Relaxed structures: TiW2Re4

In TiW2Re4, a fraction x of the Ti atoms was replaced by Ta. Every composition used one cell of 14 atoms with 2 of these sites, and the atoms and the lattice relaxed.

TaTiW4Re8 (Amm2), relaxed in PBEsol (VASP):
{"group": "Amm2", "cell": {"a": 4.393, "b": 4.392, "c": 22.044}, "sites": [["Re", "2a", 0, 0, 0.4291], ["Re", "2a", 0, 0, 0.5744], ["Re", "2a", 0, 0, 0.7146], ["Re", "2a", 0, 0, 0.9986], ["Re", "2b", 0.5, 0, 0.0741], ["Re", "2b", 0.5, 0, 0.214], ["Re", "2b", 0.5, 0, 0.4994], ["Re", "2b", 0.5, 0, 0.9291], ["Ta", "2b", 0.5, 0, 0.3582], ["Ti", "2a", 0, 0, 0.8586], ["W", "2a", 0, 0, 0.1403], ["W", "2a", 0, 0, 0.2845], ["W", "2b", 0.5, 0, 0.6406], ["W", "2b", 0.5, 0, 0.7846]]}
